Relaxed structures: GaBP2

A uniaxial stress strained GaBP2 along [100]. Positive strain is tensile. Indices refer to the conventional cell of the ordered crystal (P-4m2). On the cubic axes of the simpler crystal in which B and Ga aren't told apart, [100] is of the type <110>. The atoms and the rest of the lattice relaxed, so that the only stress is the imposed one.

GaBP2 (P-4m2), -1.6% uniaxial strain along [100], relaxed in r2SCAN (VASP):
{"group": "Pmm2", "cell": {"a": 3.432, "b": 3.491, "c": 5.166}, "sites": [["B", "1a", 0, 0, 0.9999], ["Ga", "1d", 0.5, 0.5, 0.4986], ["P", "1b", 0, 0.5, 0.7904], ["P", "1c", 0.5, 0, 0.2111]]}

GaBP2 (P-4m2), -1.6% uniaxial strain along [100], relaxed in PBEsol (Quantum ESPRESSO):
{"group": "Pmm2", "cell": {"a": 3.416, "b": 3.474, "c": 5.157}, "sites": [["B", "1a", 0, 0, 0.9997], ["Ga", "1d", 0.5, 0.5, 0.4985], ["P", "1b", 0, 0.5, 0.7924], ["P", "1c", 0.5, 0, 0.2094]]}

GaBP2 (P-4m2), -1.6% uniaxial strain along [100], relaxed in LDA (GPAW):
{"group": "Pmm2", "cell": {"a": 3.405, "b": 3.463, "c": 5.162}, "sites": [["B", "1a", 0, 0, 0.9997], ["Ga", "1d", 0.5, 0.5, 0.4984], ["P", "1b", 0, 0.5, 0.7948], ["P", "1c", 0.5, 0, 0.2071]]}

GaBP2 (P-4m2), -0.8% uniaxial strain along [100], relaxed in r2SCAN (VASP):
{"group": "Pmm2", "cell": {"a": 3.46, "b": 3.49, "c": 5.155}, "sites": [["B", "1a", 0, 0, 0], ["Ga", "1d", 0.5, 0.5, 0.4993], ["P", "1b", 0, 0.5, 0.7898], ["P", "1c", 0.5, 0, 0.2109]]}

GaBP2 (P-4m2), -0.8% uniaxial strain along [100], relaxed in PBEsol (Quantum ESPRESSO):
{"group": "Pmm2", "cell": {"a": 3.444, "b": 3.473, "c": 5.145}, "sites": [["B", "1a", 0, 0, 0.9999], ["Ga", "1d", 0.5, 0.5, 0.4993], ["P", "1b", 0, 0.5, 0.7917], ["P", "1c", 0.5, 0, 0.2092]]}

GaBP2 (P-4m2), -0.8% uniaxial strain along [100], relaxed in LDA (GPAW):
{"group": "Pmm2", "cell": {"a": 3.433, "b": 3.462, "c": 5.148}, "sites": [["B", "1a", 0, 0, 0.9999], ["Ga", "1d", 0.5, 0.5, 0.4992], ["P", "1b", 0, 0.5, 0.794], ["P", "1c", 0.5, 0, 0.2069]]}

GaBP2 (P-4m2), +0.8% uniaxial strain along [100], relaxed in r2SCAN (VASP):
{"group": "Pmm2", "cell": {"a": 3.486, "b": 3.516, "c": 5.132}, "sites": [["B", "1a", 0, 0, 0], ["Ga", "1d", 0.5, 0.5, 0.4993], ["P", "1b", 0, 0.5, 0.7894], ["P", "1c", 0.5, 0, 0.2113]]}

GaBP2 (P-4m2), +0.8% uniaxial strain along [100], relaxed in PBEsol (Quantum ESPRESSO):
{"group": "Pmm2", "cell": {"a": 3.47, "b": 3.499, "c": 5.12}, "sites": [["B", "1a", 0, 0, 0.9999], ["Ga", "1d", 0.5, 0.5, 0.4993], ["P", "1b", 0, 0.5, 0.7914], ["P", "1c", 0.5, 0, 0.2095]]}

GaBP2 (P-4m2), +0.8% uniaxial strain along [100], relaxed in LDA (GPAW):
{"group": "Pmm2", "cell": {"a": 3.459, "b": 3.488, "c": 5.122}, "sites": [["B", "1a", 0, 0, 0.9999], ["Ga", "1d", 0.5, 0.5, 0.4992], ["P", "1b", 0, 0.5, 0.7936], ["P", "1c", 0.5, 0, 0.2073]]}

GaBP2 (P-4m2), +1.6% uniaxial strain along [100], relaxed in r2SCAN (VASP):
{"group": "Pmm2", "cell": {"a": 3.485, "b": 3.544, "c": 5.12}, "sites": [["B", "1a", 0, 0, 0], ["Ga", "1d", 0.5, 0.5, 0.4986], ["P", "1b", 0, 0.5, 0.7896], ["P", "1c", 0.5, 0, 0.2118]]}

GaBP2 (P-4m2), +1.6% uniaxial strain along [100], relaxed in PBEsol (Quantum ESPRESSO):
{"group": "Pmm2", "cell": {"a": 3.468, "b": 3.527, "c": 5.107}, "sites": [["B", "1a", 0, 0, 0.9998], ["Ga", "1d", 0.5, 0.5, 0.4985], ["P", "1b", 0, 0.5, 0.7916], ["P", "1c", 0.5, 0, 0.21]]}

GaBP2 (P-4m2), +1.6% uniaxial strain along [100], relaxed in LDA (GPAW):
{"group": "Pmm2", "cell": {"a": 3.457, "b": 3.516, "c": 5.109}, "sites": [["B", "1a", 0, 0, 0.9998], ["Ga", "1d", 0.5, 0.5, 0.4985], ["P", "1b", 0, 0.5, 0.7938], ["P", "1c", 0.5, 0, 0.2079]]}

GaBP2 (P-4m2), +1.6% uniaxial strain along [100], other dimensions held, relaxed in r2SCAN (VASP):
{"group": "Pmm2", "cell": {"a": 3.488, "b": 3.544, "c": 5.144}, "sites": [["B", "1a", 0, 0, 0], ["Ga", "1d", 0.5, 0.5, 0.4987], ["P", "1b", 0, 0.5, 0.7895], ["P", "1c", 0.5, 0, 0.2118]]}

GaBP2 (P-4m2), +1.6% uniaxial strain along [100], other dimensions held, relaxed in PBEsol (Quantum ESPRESSO):
{"group": "Pmm2", "cell": {"a": 3.471, "b": 3.527, "c": 5.132}, "sites": [["B", "1a", 0, 0, 0.9998], ["Ga", "1d", 0.5, 0.5, 0.4987], ["P", "1b", 0, 0.5, 0.7915], ["P", "1c", 0.5, 0, 0.21]]}

GaBP2 (P-4m2), +1.6% uniaxial strain along [100], other dimensions held, relaxed in LDA (GPAW):
{"group": "Pmm2", "cell": {"a": 3.46, "b": 3.516, "c": 5.135}, "sites": [["B", "1a", 0, 0, 0.9999], ["Ga", "1d", 0.5, 0.5, 0.4986], ["P", "1b", 0, 0.5, 0.7936], ["P", "1c", 0.5, 0, 0.2079]]}
